Orthorhombic ScSbTe3 from first principles

The starting structure is a calculated one from the Alexandria database (agm005878524).

Method
Structure relaxed by r2SCAN in the program VASP. Also run on that structure: the hybrid HSE06 (VASP). Relaxed separately: PBEsol (VASP) and the machine-learned potential PET-OMat-S.

Computing times, on virtual CPUs of a shared Intel Xeon server
Method | k-points | One run
r2SCAN (VASP) | 2×5×2 | 5.8 min on 4 CPUs
PBEsol (VASP) | 2×5×2 | 5 min on 2 CPUs
HSE06 (VASP) | 1×3×1 | 4 min on 4 CPUs
PET-OMat-S | n/a | under 1 s on 1 CPU
One run is the wall time to compute the 20-atom cell from scratch, at fixed geometry with those k-points, plus any analysis of its bands, orbitals and charges, which differs between methods.

Spin-orbit coupling is left out of the properties listed below, though the crystal holds Sb and Te.

Structure
{"space_group": "Pnma (No. 62)", "abc_angstrom": [10.609, 4.225, 15.035], "angles": [90, 90, 90], "sites": [["Sc", "4c", 0.1493, 0.25, 0.9634], ["Sb", "4c", 0.0483, 0.25, 0.3591], ["Te", "4c", 0.1685, 0.25, 0.5295], ["Te", "4c", 0.2093, 0.75, 0.2933], ["Te", "4c", 0.4961, 0.25, 0.3804]]}

Sc has 6 Te at 2.86 to 3.03 Å; Sb has 3 Te at 2.86 to 2.89 Å.

Properties
Band gap (eV): r2SCAN gives 0.86, HSE06 gives 1.17, PBEsol gives 0.62
Formation energy (eV/atom): r2SCAN gives −0.777, PBEsol gives −0.636, PET-OMat-S gives −0.662
Volume per atom (Å³): r2SCAN gives 33.69, PBEsol gives 31.08, PET-OMat-S gives 33.73
Bulk modulus (GPa): PBEsol gives 32, PET-OMat-S gives 20
Harmonic-mean electron mass (m_e): r2SCAN gives 0.521
Harmonic-mean hole mass (m_e): r2SCAN gives 0.78, PBEsol gives 0.45

In r2SCAN the valence edge is mainly Te p; the conduction edge is mainly Te p and Sb p.

Stability
At 0 K, PBEsol finds a vibration that is very soft or unstable.